Computed properties of CrAlC (R-3m)

CrAlC was built from CrBC (R-3m; itself made from MoB2 by substitution) by replacing B by Al.

VASP relaxed the cell in rev-vdW-DF2, with PBE PAW potentials (C, Al, Cr_pv), a 520 eV cutoff, Gaussian smearing of 0.1 eV.

Computing times, on virtual CPUs of a shared server
Method | k-points | One run
rev-vdW-DF2 (VASP) | 14×14×14 | 2 min on 2 CPUs
revTPSS (VASP) | 14×14×14 | 4.2 min on 4 CPUs
One run is the wall time to compute the 6-atom cell from scratch, at fixed geometry with those k-points, plus any analysis of its bands, orbitals and charges, which differs between methods.

The cell's proportions changed by 43% as it relaxed. A machine-learned potential finds that this structure, once disturbed, distorts and gains at least 309 meV per atom. The density of states is a broadened average over interpolated bands, and can be 20% or more from the value at the Fermi level itself. The properties listed below are for a state with no moment on Cr. The formation energy's elemental references include diamond-cubic C.

data_CrAlC
_symmetry_space_group_name_H-M 'R-3m'
_symmetry_Int_Tables_number 166
_cell_length_a 2.6
_cell_length_b 2.6
_cell_length_c 31.935
_cell_angle_alpha 90
_cell_angle_beta 90
_cell_angle_gamma 120
loop_
_atom_site_label
_atom_site_fract_x
_atom_site_fract_y
_atom_site_fract_z
Al1 0 0 0.2042
C1 0 0 0.3263
Cr1 0 0 0.0643

Formation energy (eV/atom): rev-vdW-DF2 gives 0.477
Volume per atom (Å³): rev-vdW-DF2 gives 10.39
Density of states at E_F (states/eV per atom): rev-vdW-DF2 gives 0.81

It has no band gap in rev-vdW-DF2, and the states at the Fermi level are mainly Cr d.

In rev-vdW-DF2 it is unstable against its elements.